Relaxed structures: Ga2PAs

One point defect at a time was put into Ga2PAs: P-on-As antisite; Ga-on-As antisite; P-on-Ga antisite (next to 1 As and 3 P). The perfect cell has 28 atoms. Its lattice was held, and the atoms relaxed.

Ga2PAs (R3m), relaxed in WC (GPAW):
{"group": "R3m", "cell": {"a": 3.949, "c": 19.353}, "sites": [["As", "3a", 0, 0, 0.9998], ["Ga", "3a", 0, 0, 0.3774], ["Ga", "3a", 0, 0, 0.8727], ["P", "3a", 0, 0, 0.5002]]}

A neutral P-on-As antisite in Ga2PAs (R3m), 28-atom cell, relaxed in PBE (VASP):
{"group": "R3", "cell": {"a": 10.522, "c": 19.493}, "sites": [["As", "9b", 0.0488, 0.2396, 0.6665], ["As", "9b", 0.1428, 0.7159, 0.0004], ["Ga", "3a", 0, 0, 0.1241], ["Ga", "3a", 0, 0, 0.6223], ["Ga", "9b", 0.0471, 0.2378, 0.794], ["Ga", "9b", 0.049, 0.238, 0.2887], ["Ga", "9b", 0.1423, 0.7141, 0.1281], ["Ga", "9b", 0.148, 0.7126, 0.6235], ["P", "3a", 0, 0, 0], ["P", "3a", 0, 0, 0.5], ["P", "9b", 0.0474, 0.237, 0.166], ["P", "9b", 0.1435, 0.7137, 0.5007]]}

A neutral P-on-As antisite in Ga2PAs (R3m), 28-atom cell, relaxed in WC (GPAW):
{"group": "R3", "cell": {"a": 10.447, "c": 19.353}, "sites": [["As", "9b", 0.0491, 0.8095, 0.6662], ["As", "9b", 0.1426, 0.4271, 0.0001], ["Ga", "3a", 0, 0, 0.3774], ["Ga", "3a", 0, 0, 0.8758], ["Ga", "9b", 0.046, 0.8141, 0.043], ["Ga", "9b", 0.0473, 0.809, 0.5388], ["Ga", "9b", 0.1425, 0.4287, 0.8729], ["Ga", "9b", 0.1442, 0.4287, 0.3776], ["P", "3a", 0, 0, 0.5001], ["P", "3a", 0, 0, 0.9999], ["P", "9b", 0.047, 0.8101, 0.1662], ["P", "9b", 0.1436, 0.4296, 0.5007]]}

A neutral Ga-on-As antisite in Ga2PAs (R3m), 28-atom cell, relaxed in PBE (VASP):
{"group": "R3", "cell": {"a": 10.522, "c": 19.493}, "sites": [["As", "9b", 0.0522, 0.241, 0.6674], ["As", "9b", 0.1432, 0.7169, 0.9998], ["Ga", "3a", 0, 0, 0.0056], ["Ga", "3a", 0, 0, 0.1287], ["Ga", "3a", 0, 0, 0.6218], ["Ga", "9b", 0.049, 0.24, 0.7948], ["Ga", "9b", 0.0496, 0.2413, 0.29], ["Ga", "9b", 0.1444, 0.7173, 0.1274], ["Ga", "9b", 0.1463, 0.7123, 0.6189], ["P", "3a", 0, 0, 0.4995], ["P", "9b", 0.0477, 0.2383, 0.1689], ["P", "9b", 0.1421, 0.7153, 0.4977]]}

A neutral Ga-on-As antisite in Ga2PAs (R3m), 28-atom cell, relaxed in WC (GPAW):
{"group": "R3", "cell": {"a": 10.447, "c": 19.353}, "sites": [["As", "9b", 0.0505, 0.8098, 0.6669], ["As", "9b", 0.1449, 0.4256, 0.9992], ["Ga", "3a", 0, 0, 0.3779], ["Ga", "3a", 0, 0, 0.8713], ["Ga", "3a", 0, 0, 0.9941], ["Ga", "9b", 0.0455, 0.8137, 0.0475], ["Ga", "9b", 0.0507, 0.8111, 0.5397], ["Ga", "9b", 0.1417, 0.4251, 0.3762], ["Ga", "9b", 0.1424, 0.4266, 0.8722], ["P", "3a", 0, 0, 0.5007], ["P", "9b", 0.0488, 0.8089, 0.1692], ["P", "9b", 0.1428, 0.4284, 0.4978]]}

A neutral P-on-Ga antisite (next to 1 As and 3 P) in Ga2PAs (R3m), 28-atom cell, relaxed in PBE (VASP):
{"group": "R3", "cell": {"a": 10.522, "c": 19.493}, "sites": [["As", "3a", 0, 0, 0.4306], ["As", "9b", 0.0464, 0.2371, 0.0955], ["As", "9b", 0.1439, 0.7137, 0.4283], ["Ga", "3a", 0, 0, 0.0503], ["Ga", "9b", 0.0439, 0.2351, 0.223], ["Ga", "9b", 0.0477, 0.2387, 0.7162], ["Ga", "9b", 0.1411, 0.7146, 0.0519], ["Ga", "9b", 0.1421, 0.7105, 0.5559], ["P", "3a", 0, 0, 0.5583], ["P", "3a", 0, 0, 0.9284], ["P", "9b", 0.0505, 0.2477, 0.5941], ["P", "9b", 0.1417, 0.711, 0.9293]]}

A neutral P-on-Ga antisite (next to 1 As and 3 P) in Ga2PAs (R3m), 28-atom cell, relaxed in WC (GPAW):
{"group": "R3", "cell": {"a": 10.447, "c": 19.353}, "sites": [["As", "3a", 0, 0, 0.5685], ["As", "9b", 0.047, 0.8105, 0.2384], ["As", "9b", 0.1424, 0.4296, 0.5712], ["Ga", "3a", 0, 0, 0.9495], ["Ga", "9b", 0.0434, 0.8082, 0.1111], ["Ga", "9b", 0.048, 0.8082, 0.6142], ["Ga", "9b", 0.1421, 0.4315, 0.4441], ["Ga", "9b", 0.1425, 0.4282, 0.9504], ["P", "3a", 0, 0, 0.0717], ["P", "3a", 0, 0, 0.4413], ["P", "9b", 0.0443, 0.8087, 0.7372], ["P", "9b", 0.1371, 0.4199, 0.073]]}
